Relaxed structures: Ag6In

In Ag6In, a fraction x of the Ag atoms was replaced by Au. Every composition used one cell of 7 atoms with 6 of these sites, and the atoms and the lattice relaxed.

Ag6In (C2/m), relaxed in vdW-DF2 (VASP):
{"group": "C2/m", "cell": {"a": 9.751, "b": 4.353, "c": 6.992, "beta": 98.33}, "sites": [["Ag", "4i", 0.0712, 0.5, 0.7054], ["Ag", "4i", 0.145, 0, 0.4315], ["Ag", "4i", 0.217, 0.5, 0.1488], ["In", "2a", 0, 0, 0]]}

Ag6In (C2/m), relaxed in r2SCAN+SOC (our DFT code):
{"group": "C2/m", "cell": {"a": 9.211, "b": 4.171, "c": 6.585, "beta": 98.59}, "sites": [["Ag", "4i", 0.0711, 0.5, 0.709], ["Ag", "4i", 0.1442, 0, 0.4294], ["Ag", "4i", 0.2157, 0.5, 0.1458], ["In", "2a", 0, 0, 0]]}

Ag4Au2In (Cm), relaxed in PBEsol (our DFT code):
{"group": "Cm", "cell": {"a": 9.212, "b": 4.066, "c": 6.539, "beta": 97.66}, "sites": [["Ag", "2a", 0.1438, 0, 0.4296], ["Ag", "2a", 0.2846, 0, 0.8535], ["Ag", "2a", 0.3534, 0.5, 0.5697], ["Ag", "2a", 0.4301, 0, 0.2934], ["Au", "2a", 0.0686, 0.5, 0.7098], ["Au", "2a", 0.2177, 0.5, 0.1449], ["In", "2a", 0.0018, 0, 0.9992]]}

Ag4Au2In (Cm), relaxed in vdW-DF2 (VASP):
{"group": "Cm", "cell": {"a": 9.761, "b": 4.289, "c": 7.127, "beta": 96.8}, "sites": [["Ag", "2a", 0.1445, 0, 0.4314], ["Ag", "2a", 0.2806, 0, 0.845], ["Ag", "2a", 0.3513, 0.5, 0.5685], ["Ag", "2a", 0.4318, 0, 0.2985], ["Au", "2a", 0.0642, 0.5, 0.704], ["Au", "2a", 0.2239, 0.5, 0.1529], ["In", "2a", 0.0037, 0, 0.9998]]}

Ag2Au4In (Cm), relaxed in PBEsol (our DFT code):
{"group": "Cm", "cell": {"a": 9.242, "b": 4.068, "c": 6.54, "beta": 97.72}, "sites": [["Ag", "2a", 0.3527, 0.5, 0.5708], ["Ag", "2a", 0.4285, 0, 0.2933], ["Au", "2a", 0.0696, 0.5, 0.7072], ["Au", "2a", 0.1416, 0, 0.4259], ["Au", "2a", 0.2174, 0.5, 0.1465], ["Au", "2a", 0.2875, 0, 0.8585], ["In", "2a", 0.0026, 0, 0.9977]]}

Ag2Au4In (Cm), relaxed in vdW-DF2 (VASP):
{"group": "Cm", "cell": {"a": 9.806, "b": 4.331, "c": 7.065, "beta": 97.68}, "sites": [["Ag", "2a", 0.3462, 0.5, 0.5694], ["Ag", "2a", 0.4275, 0, 0.2992], ["Au", "2a", 0.065, 0.5, 0.7021], ["Au", "2a", 0.1363, 0, 0.4238], ["Au", "2a", 0.2255, 0.5, 0.1529], ["Au", "2a", 0.2907, 0, 0.8571], ["In", "2a", 0.0088, 0, 0.9955]]}

Ag2Au4In (Cm), relaxed in r2SCAN+SOC (our DFT code):
{"group": "Cm", "cell": {"a": 9.32, "b": 4.087, "c": 6.606, "beta": 97.58}, "sites": [["Ag", "2a", 0.3512, 0.5, 0.5706], ["Ag", "2a", 0.4286, 0, 0.2941], ["Au", "2a", 0.069, 0.5, 0.7076], ["Au", "2a", 0.1404, 0, 0.4248], ["Au", "2a", 0.2182, 0.5, 0.1467], ["Au", "2a", 0.2886, 0, 0.8596], ["In", "2a", 0.004, 0, 0.9966]]}

Ag2Au4In (Cm), relaxed in HISS (our DFT code):
{"group": "Cm", "cell": {"a": 9.223, "b": 4.217, "c": 6.528, "beta": 97.53}, "sites": [["Ag", "2a", 0.3519, 0.5, 0.5708], ["Ag", "2a", 0.4294, 0, 0.2925], ["Au", "2a", 0.0689, 0.5, 0.7111], ["Au", "2a", 0.141, 0, 0.4255], ["Au", "2a", 0.2183, 0.5, 0.1444], ["Au", "2a", 0.2872, 0, 0.858], ["In", "2a", 0.0033, 0, 0.9977]]}

Ag2Au4In (Cm), relaxed in HSE06 (our DFT code):
{"group": "Cm", "cell": {"a": 9.24, "b": 4.223, "c": 6.54, "beta": 97.47}, "sites": [["Ag", "2a", 0.3517, 0.5, 0.5706], ["Ag", "2a", 0.4293, 0, 0.293], ["Au", "2a", 0.0687, 0.5, 0.7103], ["Au", "2a", 0.141, 0, 0.4257], ["Au", "2a", 0.2186, 0.5, 0.1447], ["Au", "2a", 0.2872, 0, 0.8578], ["In", "2a", 0.0034, 0, 0.9979]]}

AgAu5In (Cm), relaxed in PBEsol (our DFT code):
{"group": "Cm", "cell": {"a": 9.313, "b": 4.055, "c": 6.526, "beta": 97.39}, "sites": [["Ag", "2a", 0.3531, 0.5, 0.5714], ["Au", "2a", 0.0679, 0.5, 0.7084], ["Au", "2a", 0.1444, 0, 0.4284], ["Au", "2a", 0.2171, 0.5, 0.1442], ["Au", "2a", 0.2852, 0, 0.8567], ["Au", "2a", 0.4305, 0, 0.2911], ["In", "2a", 0.0016, 0, 0.9998]]}

AgAu5In (Cm), relaxed in vdW-DF2 (VASP):
{"group": "Cm", "cell": {"a": 10.147, "b": 4.275, "c": 6.936, "beta": 98.15}, "sites": [["Ag", "2a", 0.3434, 0.5, 0.5693], ["Au", "2a", 0.0655, 0.5, 0.7092], ["Au", "2a", 0.1385, 0, 0.4252], ["Au", "2a", 0.2262, 0.5, 0.1421], ["Au", "2a", 0.2902, 0, 0.852], ["Au", "2a", 0.4273, 0, 0.301], ["In", "2a", 0.009, 0, 0.0013]]}

Au6In (C2/m), relaxed in PBEsol (our DFT code) (doubtful: two programs disagree under PBEsol):
{"group": "C2/m", "cell": {"a": 9.211, "b": 4.11, "c": 6.536, "beta": 97.84}, "sites": [["Au", "4i", 0.0684, 0.5, 0.7092], ["Au", "4i", 0.1455, 0, 0.4262], ["Au", "4i", 0.2166, 0.5, 0.142], ["In", "2a", 0, 0, 0]]}

Au6In (C2/m), relaxed in r2SCAN+SOC (our DFT code):
{"group": "C2/m", "cell": {"a": 9.448, "b": 4.065, "c": 6.567, "beta": 97.83}, "sites": [["Au", "4i", 0.0672, 0.5, 0.7089], ["Au", "4i", 0.1466, 0, 0.4247], ["Au", "4i", 0.2172, 0.5, 0.1412], ["In", "2a", 0, 0, 0]]}

Au6In (C2/m), relaxed in HISS (our DFT code):
{"group": "C2/m", "cell": {"a": 9.193, "b": 4.219, "c": 6.533, "beta": 97.78}, "sites": [["Au", "4i", 0.0678, 0.5, 0.7106], ["Au", "4i", 0.1454, 0, 0.4254], ["Au", "4i", 0.2171, 0.5, 0.1418], ["In", "2a", 0, 0, 0]]}
